Hexagonal Mg2PdAl from first principles

This crystal was built from Mg2PtAl (P63/mmc) by replacing Pt by Pd.

Method
We optimised the atoms and lattice with plane-wave r2SCAN in our DFT code, keeping the symmetry. For comparison we relaxed it with the hybrid HSE06 (our DFT code), PBEsol (our DFT code) and the machine-learned potential PET-OMat-S.

Computing times, on virtual CPUs of a shared AMD EPYC server
Method | k-points | One run
r2SCAN (our DFT code) | 9×9×4 | 29 s on 1 CPU
r2SCAN (VASP) | 9×9×4 | not given
PBEsol (our DFT code) | 9×9×4 | 15 s on 1 CPU
OFR2 (VASP) | 9×9×4 | not given
TPSS (VASP) | 9×9×4 | not given
HISS (our DFT code) | 7×7×3 | 55 s on 2 CPUs
HSE06 (our DFT code) | 7×7×3 | 49 s on 2 CPUs
PET-OMat-S | n/a | under 1 s on 1 CPU
One run is the wall time to compute the 8-atom cell from scratch, at fixed geometry with those k-points, plus any analysis of its bands, orbitals and charges, which differs between methods.

HSE06 tends to make a metal's bands too wide and its moments too large, so a GGA is often nearer to measurement. The density of states is a broadened average over interpolated bands, and can be 20% or more from the value at the Fermi level itself.

Structure
The crystal is hexagonal (P63/mmc). Its primitive cell in POSCAR format:
Mg2PdAl
1.0
4.3953 0 0
-2.1977 3.8065 0
0 0 8.6024
Mg Al Pd
4 2 2
Direct
0.3333 0.6667 0.5814
0.6667 0.3333 0.4186
0.6667 0.3333 0.0814
0.3333 0.6667 0.9186
0 0 0.25
0 0 0.75
0.3333 0.6667 0.25
0.6667 0.3333 0.75

Stability
At 0 K, PBEsol finds no imaginary vibration at the zone centre.

Properties
Property | r2SCAN | HSE06 | PBEsol | PET-OMat-S
Formation energy (eV/atom) | −0.510 | −0.583 | −0.497 | −0.502
Volume per atom (Å³) | 17.99 | 18.03 | 17.81 | 18.26
Bulk modulus (GPa) | 81 | 79 | 81 | 76
Density of states at E_F (states/eV per atom) | 0.29 | 0.25 | 0.31 | n/a
Shear modulus (GPa) | 47 | 44 | 45 | 43
Debye temperature from elasticity (K) | 422 | 407 | 415 | 405
Highest phonon at Γ (cm⁻¹) | n/a | 319 | 325 | 309

It has no band gap in r2SCAN. It has none in HISS or HSE06 either. The force field EAM disagrees on the shear modulus, giving 18 GPa.